Relaxed structures: GaAl4B3P8

One point defect at a time was put into GaAl4B3P8: P vacancy (site 5 of 6); Ga interstitial. The perfect cell has 32 atoms. Its lattice was held, and the atoms relaxed.

GaAl4B3P8 (Cm), relaxed in PBEsol:
{"group": "Cm", "cell": {"a": 12.671, "b": 7.227, "c": 6.229, "beta": 108.97}, "sites": [["Al", "2a", 0.0001, 0.5, 0.0029], ["Al", "2a", 0.2467, 0, 0.4851], ["Al", "4b", 0.2474, 0.2527, 0.9991], ["B", "2a", 0.4978, 0.5, 0.9953], ["B", "4b", 0.4985, 0.2592, 0.5025], ["Ga", "2a", 0.2521, 0.5, 0.5073], ["P", "2a", 0.0482, 0, 0.3533], ["P", "2a", 0.0547, 0.5, 0.4116], ["P", "2a", 0.3106, 0, 0.8691], ["P", "2a", 0.3324, 0.5, 0.8905], ["P", "4b", 0.0506, 0.2239, 0.8538], ["P", "4b", 0.3322, 0.2516, 0.387]]}

GaAl4B3P8 (Cm), relaxed in r2SCAN+rVV10:
{"group": "Cm", "cell": {"a": 12.68, "b": 7.248, "c": 6.252, "beta": 109.13}, "sites": [["Al", "2a", 0.2472, 0, 0.4866], ["Al", "2a", 0.5, 0, 0.0027], ["Al", "4b", 0.2481, 0.2521, 0.9989], ["B", "2a", 0.4976, 0.5, 0.9947], ["B", "4b", 0.498, 0.2586, 0.5026], ["Ga", "2a", 0.2523, 0.5, 0.5075], ["P", "2a", 0.0489, 0, 0.3543], ["P", "2a", 0.055, 0.5, 0.4094], ["P", "2a", 0.3107, 0, 0.8693], ["P", "2a", 0.3315, 0.5, 0.8899], ["P", "4b", 0.0513, 0.2253, 0.8551], ["P", "4b", 0.3309, 0.2515, 0.3863]]}

A neutral P vacancy (site 5 of 6) in GaAl4B3P8 (Cm), 32-atom cell, spin-polarized, relaxed in r2SCAN:
31
Lattice="0 -7.266 0 6.3494 3.633 0.0354 -4.166 0 11.8082" pbc="T T T"
B 0.036 0 0.047
P 1.93 0 0.666
P 2.158 -3.633 0.782
P 5.409 -1.991 0.911
P 5.409 1.991 0.911
Ga 2.095 0 2.936
B -1.035 -5.509 2.979
B -1.035 -1.757 2.979
Al 2.055 -3.633 3.117
P 4.4 0 3.544
P 0.82 -5.516 3.769
P 0.82 -1.75 3.769
P 4.314 -3.633 3.88
Al -2.038 -3.633 5.906
B 3.872 -3.633 5.879
Al 1.034 -1.583 6.123
Al 1.034 1.583 6.123
P 0.114 -3.633 6.67
P 3.307 -1.992 6.801
P 3.307 1.992 6.801
Ga 0.212 0 8.347
B -3.023 -5.522 8.841
B -3.023 -1.744 8.841
Al 0.077 -3.633 8.94
P -1.103 -5.555 9.427
P -1.103 -1.711 9.427
P 2.41 0 9.397
P 2.33 -3.633 9.752
Al -4.143 -3.633 11.781
Al -0.937 -1.783 11.776
Al -0.937 1.783 11.776

A neutral P vacancy (site 5 of 6) in GaAl4B3P8 (Cm), 32-atom cell, spin-polarized, relaxed in PBEsol:
31
Lattice="0 -7.2273 0 6.3352 3.6137 0.0463 -4.1362 0 11.7505" pbc="T T T"
B 0.032 0 0.043
P 1.917 0 0.659
P 2.154 -3.614 0.785
P 5.406 -1.991 0.927
P 5.406 1.991 0.927
Ga 2.104 0 2.924
B -1.032 -5.487 2.966
B -1.032 -1.74 2.966
Al 2.058 -3.614 3.123
P 4.407 0 3.526
P 0.814 -5.492 3.756
P 0.814 -1.736 3.756
P 4.327 -3.614 3.877
Al -2.012 -3.614 5.883
B 3.896 -3.614 5.868
Al 1.037 -1.538 6.107
Al 1.037 1.538 6.107
P 0.155 -3.614 6.627
P 3.319 -1.991 6.787
P 3.319 1.991 6.787
Ga 0.212 0 8.298
B -3.018 -5.498 8.801
B -3.018 -1.729 8.801
Al 0.09 -3.614 8.898
P 2.417 0 9.344
P -1.103 -5.531 9.372
P -1.103 -1.696 9.372
P 2.341 -3.614 9.724
Al -4.118 -3.614 11.72
Al -0.902 -1.77 11.718
Al -0.902 1.77 11.718

A neutral P vacancy (site 5 of 6) in GaAl4B3P8 (Cm), 32-atom cell, spin-polarized, relaxed in r2SCAN+rVV10:
31
Lattice="0 -7.2477 0 6.3401 3.6238 0.0341 -4.1622 0 11.7913" pbc="T T T"
B 0.035 0 0.046
P 1.926 0 0.665
P 2.155 -3.624 0.782
P 5.402 -1.987 0.91
P 5.402 1.987 0.91
Ga 2.094 0 2.93
B -1.035 -5.497 2.975
B -1.035 -1.751 2.975
Al 2.053 -3.624 3.115
P 4.394 0 3.536
P 0.818 -5.503 3.764
P 0.818 -1.745 3.764
P 4.311 -3.624 3.873
Al -2.035 -3.624 5.897
B 3.873 -3.624 5.871
Al 1.028 -1.57 6.115
Al 1.028 1.57 6.115
P 0.118 -3.624 6.658
P 3.301 -1.986 6.791
P 3.301 1.986 6.791
Ga 0.206 0 8.331
B -3.025 -5.509 8.83
B -3.025 -1.739 8.83
Al 0.075 -3.624 8.926
P -1.105 -5.542 9.412
P -1.105 -1.705 9.412
P 2.402 0 9.381
P 2.324 -3.624 9.738
Al -4.141 -3.624 11.763
Al -0.935 -1.777 11.758
Al -0.935 1.777 11.758

A neutral Ga interstitial in GaAl4B3P8 (Cm), 32-atom cell, relaxed in r2SCAN:
33
Lattice="0 -7.266 0 6.3494 3.633 0.0354 -4.166 0 11.8082" pbc="T T T"
Al 0.021 -3.788 0.022
Al 3.342 -1.937 0.038
Al 3.268 1.706 0.073
P 2.053 -0.135 0.735
P 2.169 -3.718 0.783
P 5.586 -2.341 0.757
P 5.457 1.881 0.938
Ga 4.469 -0.482 2.207
B -0.954 -5.857 2.718
Al 2.103 -3.575 3.037
Ga 1.889 0.199 3.023
B -1.072 -1.553 3.077
P 0.663 -5.29 3.646
P 0.839 -1.735 3.694
P 4.382 -3.552 3.812
P 3.988 0.794 3.987
Al 1.143 1.792 5.921
Al 1.145 -1.796 5.982
B -2.028 0.022 5.974
Al -2.035 -3.615 6.112
P -0.142 0.006 6.591
P 0.13 -3.647 6.765
P 3.345 -2.012 6.856
P 3.332 2.003 6.877
B -3.038 -5.571 8.896
B -3.047 -1.768 8.886
Ga 0.088 -0.034 8.857
Al 0.13 -3.681 9.03
P 2.38 -0.055 9.464
P -1.163 -5.505 9.591
P -1.157 -1.84 9.569
P 2.399 -3.755 9.784
B -3.972 -0.223 11.775

A neutral Ga interstitial in GaAl4B3P8 (Cm), 32-atom cell, relaxed in PBEsol:
33
Lattice="0 -7.2273 0 6.3352 3.6137 0.0463 -4.1362 0 11.7505" pbc="T T T"
Al 0.02 -3.758 0.016
Al 3.349 -1.925 0.034
Al 3.267 1.688 0.076
P 2.032 -0.145 0.723
P 2.167 -3.698 0.779
P 5.574 -2.307 0.78
P 5.448 1.889 0.953
Ga 4.421 -0.42 2.256
B 5.373 -2.175 2.766
Al 2.124 -3.574 3.034
Ga 1.843 0.159 3.002
B 5.263 2.069 3.079
P 0.654 -5.26 3.625
P 0.804 -1.767 3.673
P 4.385 -3.52 3.82
P 3.873 0.917 4.025
B -2.002 0.01 5.938
Al 1.225 1.739 5.873
Al 1.163 -1.802 5.958
Al -1.997 -3.624 6.073
P -0.125 0 6.549
P 0.174 -3.675 6.719
P 3.359 -2.027 6.84
P 3.38 1.988 6.869
Ga 0.12 -0.027 8.811
B -3.019 -5.553 8.855
B -3.017 -1.759 8.85
Al 0.154 -3.665 8.989
P 2.412 -0.05 9.41
P -1.154 -5.479 9.542
P -1.138 -1.827 9.514
P 2.419 -3.728 9.751
B -3.951 -0.211 11.722

A neutral Ga interstitial in GaAl4B3P8 (Cm), 32-atom cell, relaxed in r2SCAN+rVV10:
33
Lattice="0 -7.2477 0 6.3401 3.6238 0.0341 -4.1622 0 11.7913" pbc="T T T"
Al 0.021 -3.78 0.021
Al 3.34 -1.933 0.035
Al 3.267 1.7 0.072
P 2.049 -0.136 0.737
P 2.167 -3.709 0.783
P 5.579 -2.337 0.754
P 5.452 1.877 0.938
Ga 4.449 -0.479 2.194
B -0.958 -5.84 2.712
Al 2.099 -3.56 3.034
Ga 1.882 0.209 3.021
B -1.073 -1.548 3.072
P 0.651 -5.265 3.642
P 0.836 -1.725 3.688
P 4.371 -3.541 3.81
P 3.979 0.791 3.981
Al 1.146 1.783 5.91
Al 1.146 -1.792 5.972
B -2.026 0.019 5.962
Al -2.028 -3.612 6.102
P -0.143 0.005 6.58
P 0.134 -3.64 6.757
P 3.341 -2.011 6.846
P 3.329 1.995 6.864
Ga 0.088 -0.032 8.843
B -3.037 -5.56 8.885
B -3.046 -1.766 8.871
Al 0.131 -3.671 9.02
P 2.376 -0.055 9.447
P -1.163 -5.491 9.577
P -1.158 -1.834 9.554
P 2.395 -3.747 9.769
B -3.966 -0.227 11.758
